BaRhSi3 (I4mm)

BaRhSi3 was modelled from BaPdSi3 (I4mm) by replacing Pd by Rh.

r2SCAN: meta-GGA DFT (our DFT code), gave the structure
HSE06: hybrid DFT (our DFT code), relaxed for itself

Computing times, on virtual CPUs of a shared AMD EPYC server
Method | k-points | One run
r2SCAN (our DFT code) | 9×9×9 | 54 s on 1 CPU
r2SCAN+SOC (our DFT code) | 9×9×9 | 97 s on 4 CPUs
mBEEF (VASP) | 9×9×9 | not given
HSE06 (our DFT code) | 7×7×7 | 56 s on 2 CPUs
HISS+SOC (our DFT code) | 7×7×7 | 2.2 min on 8 CPUs
One run is the wall time to compute the 5-atom cell from scratch, at fixed geometry with those k-points, plus any analysis of its bands, orbitals and charges, which differs between methods.

The plasma energy is the unscreened one, from the bands' slopes on the Fermi surface, which was sampled on a fine grid of its own, and not on the k-mesh. It is not the plasmon's energy, which is shifted by transitions between bands. Among metals that have been measured, Drude fits to optical data mostly come within 10% of such values for simple and noble metals. They are up to about 40% lower for transition metals and their compounds, and lower still for strongly correlated ones. The mean over directions is a root mean square. The resistivity is only the part that phonons cause in a perfect, ordered crystal, by the Boltzmann equation with harmonic phonons and no thermal expansion. In tests, half of 74 compounds measured 1.1 to 2 times r2SCAN's value, or 1.2 to 2.1 times PBEsol's, in part from their defects. A quarter measured more, carbides often several times as much, and a few about a third less than was computed. The mean over directions is the inverse of the mean conductivity, and is near a polycrystal's value. HSE06 tends to make a metal's bands too wide and its moments too large, so a GGA is often nearer to measurement.

Tetragonal, I4mm (No. 107), with a = 4.355 Å, c = 10.216 Å
Si 2a (0, 0, 0.3929), 4b (0, 1/2, 0.2511)
Rh 2a (0, 0, 0.6472)
Ba 2a (0, 0, 0.9969)

At 0 K, r2SCAN finds no imaginary vibration in a supercell of 135 atoms.

Property | r2SCAN | HSE06
Formation energy (eV/atom) | −0.544 | −0.587
Volume per atom (Å³) | 19.38 | 19.05
Resistivity from phonons at 300 K (mean over directions), in μΩ cm | 28.1 | n/a
Drude plasma energy (mean over directions), in eV | 4.06 | n/a

It has no band gap in r2SCAN, and the states at the Fermi level are mainly Si p and Rh d. It has none in HSE06 or HISS+SOC either.